Computed properties of TiCuAl4 (Amm2)

The starting structure is that of TiAl2 (Cmmm), with half of the Ti replaced by Cu in one ordered arrangement.

Method
Structure relaxed by PBE in the program GPAW. Relaxed separately: the machine-learned potential SevenNet-l3i5.

Computing times, on virtual CPUs of a shared server
Method | k-points | One run
PBE (GPAW) | 10×11×11 | 2.5 min on 8 CPUs
SevenNet-l3i5 | n/a | under 1 s on 1 CPU
One run is the wall time to compute the 6-atom cell from scratch, at fixed geometry with those k-points, plus any analysis of its bands, orbitals and charges, which differs between methods.

The density of states is a broadened average over interpolated bands, and can be 20% or more from the value at the Fermi level itself.

Structure
The crystal is orthorhombic (Amm2). Its primitive cell in POSCAR format:
TiCuAl4
1.0
3.8659 0 0
0 1.9712 5.9893
0 -1.9712 5.9893
Al Ti Cu
4 1 1
Direct
0 0.4961 0.4961
0.5 0.996 0.996
0.5 0.3322 0.3322
0.5 0.6742 0.6742
0 0.1639 0.1639
0 0.8376 0.8376

Properties
Formation energy (eV/atom): PBE gives −0.274, SevenNet-l3i5 gives −0.281
Volume per atom (Å³): PBE gives 15.21, SevenNet-l3i5 gives 15.20
Bulk modulus (GPa): SevenNet-l3i5 gives 99
Density of states at E_F (states/eV per atom): PBE gives 0.34

It has no band gap in PBE.

Stability
At 0 K, SevenNet-l3i5 finds no imaginary vibration in a supercell of 48 atoms.